Relaxed structures: Y8InSn5

One point defect at a time was put into Y8InSn5: Y vacancy (site 2 of 2); Y-on-Sn antisite (site 2 of 2). The perfect cell has 28 atoms. Its lattice was held, and the atoms relaxed.

Y8InSn5 (I-4), relaxed in r2SCAN:
{"group": "I-4", "cell": {"a": 9.305, "c": 9.314}, "sites": [["In", "2a", 0, 0, 0], ["Sn", "2d", 0, 0.5, 0.75], ["Sn", "8g", 0.1255, 0.2499, 0.3742], ["Y", "8g", 0.0697, 0.3211, 0.054], ["Y", "8g", 0.0708, 0.1807, 0.6943]]}

Y8InSn5 (I-4), relaxed in PBEsol:
{"group": "I-4", "cell": {"a": 9.179, "c": 9.191}, "sites": [["In", "2a", 0, 0, 0], ["Sn", "2d", 0, 0.5, 0.75], ["Sn", "8g", 0.1257, 0.2497, 0.3736], ["Y", "8g", 0.0703, 0.3226, 0.0528], ["Y", "8g", 0.0722, 0.1799, 0.6943]]}

A neutral Y vacancy (site 2 of 2) in Y8InSn5 (I-4), 28-atom cell, relaxed in r2SCAN:
27
Lattice="0 9.3046 0 9.3046 0 0 0 0 -9.3136" pbc="T T T"
In 0.045 9.167 -9.171
Y 8.669 2.878 -9.102
Y 0.62 6.169 -8.885
Sn 2.325 3.47 -8.144
Sn 6.945 5.78 -8.147
Y 3.951 6.329 -7.505
Y 5.352 2.949 -7.402
Sn 4.655 9.284 -6.94
Y 1.724 0.721 -6.441
Y 7.602 8.612 -6.441
Sn 8.277 2.286 -5.897
Sn 1.097 7.031 -5.877
Y 1.632 4.032 -5.155
Y 7.648 5.249 -5.195
In 4.656 4.647 -4.61
Y 3.867 7.695 -4.145
Y 5.686 1.657 -4.014
Sn 2.399 1.365 -3.481
Sn 6.831 7.957 -3.502
Y 0.527 7.944 -2.88
Sn 0.007 4.721 -2.472
Y 2.975 4.037 -1.8
Y 6.341 5.269 -1.8
Sn 3.413 7.019 -1.167
Sn 5.755 2.316 -1.043
Y 3.02 0.687 -0.488
Y 6.306 8.625 -0.495

A neutral Y vacancy (site 2 of 2) in Y8InSn5 (I-4), 28-atom cell, relaxed in PBEsol:
27
Lattice="0 9.1791 0 9.1791 0 0 0 0 -9.1909" pbc="T T T"
Y 8.561 2.835 -8.984
In 0.047 9.03 -9.042
Y 0.614 6.063 -8.783
Sn 2.31 3.414 -8.042
Sn 6.853 5.695 -8.038
Y 3.888 6.237 -7.404
Y 5.3 2.917 -7.286
Sn 4.596 9.161 -6.847
Y 1.707 0.722 -6.358
Y 7.505 8.49 -6.355
Sn 8.185 2.247 -5.781
Sn 1.079 6.945 -5.814
Y 1.633 4.001 -5.102
Y 7.56 5.19 -5.123
In 4.605 4.604 -4.552
Y 3.792 7.604 -4.101
Y 5.578 1.636 -3.969
Sn 6.727 7.852 -3.455
Sn 2.318 1.358 -3.421
Y 0.52 7.839 -2.85
Sn 0.005 4.622 -2.457
Y 2.948 3.98 -1.782
Y 6.25 5.205 -1.778
Sn 3.363 6.924 -1.158
Sn 5.676 2.287 -1.027
Y 2.983 0.68 -0.477
Y 6.207 8.498 -0.474

A neutral Y-on-Sn antisite (site 2 of 2) in Y8InSn5 (I-4), 28-atom cell, relaxed in r2SCAN:
28
Lattice="0 9.3046 0 9.3046 0 0 0 0 -9.3136" pbc="T T T"
In 9.298 9.294 -9.017
Y 0.633 6.208 -8.658
Sn 1.951 3.333 -8.062
Sn 7.001 5.537 -8.035
Y 4.958 3.046 -7.634
Y 4.044 6.419 -7.422
Sn 4.816 0.062 -6.936
Y 8.153 2.557 -6.545
Y 1.814 0.581 -6.352
Y 7.72 8.482 -6.352
Sn 1.29 6.963 -5.711
Y 1.856 4.021 -5.048
Y 7.798 5.489 -5.003
In 4.86 4.592 -4.714
Y 5.227 1.601 -4.157
Y 4.043 7.558 -4.047
Sn 2.307 1.186 -3.401
Sn 6.985 8.188 -3.379
Y 8.58 1.808 -3.31
Y 0.666 7.78 -2.703
Sn 0.041 4.766 -2.431
Y 6.28 5.33 -1.792
Y 2.914 3.956 -1.689
Sn 5.658 2.324 -1.198
Sn 3.482 6.924 -1.077
Y 2.968 0.58 -0.46
Y 6.367 8.727 -0.398
Y 8.556 2.952 -0.201

A neutral Y-on-Sn antisite (site 2 of 2) in Y8InSn5 (I-4), 28-atom cell, relaxed in PBEsol:
28
Lattice="0 9.1791 0 9.1791 0 0 0 0 -9.1909" pbc="T T T"
In 9.169 9.172 -8.941
Y 0.631 6.125 -8.573
Sn 1.962 3.316 -7.94
Sn 6.9 5.49 -7.942
Y 4.949 2.99 -7.539
Y 3.962 6.295 -7.335
Sn 4.731 0.035 -6.857
Y 8.043 2.527 -6.354
Y 1.783 0.597 -6.302
Y 7.603 8.352 -6.306
Sn 1.266 6.881 -5.652
Y 1.828 3.977 -4.958
Y 7.703 5.435 -4.952
In 4.809 4.526 -4.656
Y 5.151 1.56 -4.133
Y 3.978 7.47 -4.022
Sn 2.251 1.182 -3.371
Sn 6.894 8.085 -3.348
Y 8.415 1.783 -3.126
Y 0.671 7.679 -2.681
Sn 0.042 4.707 -2.384
Y 6.202 5.247 -1.784
Y 2.889 3.892 -1.661
Sn 5.604 2.268 -1.21
Sn 3.433 6.834 -1.082
Y 2.947 0.589 -0.458
Y 6.25 8.561 -0.398
Y 8.439 2.931 -0.112
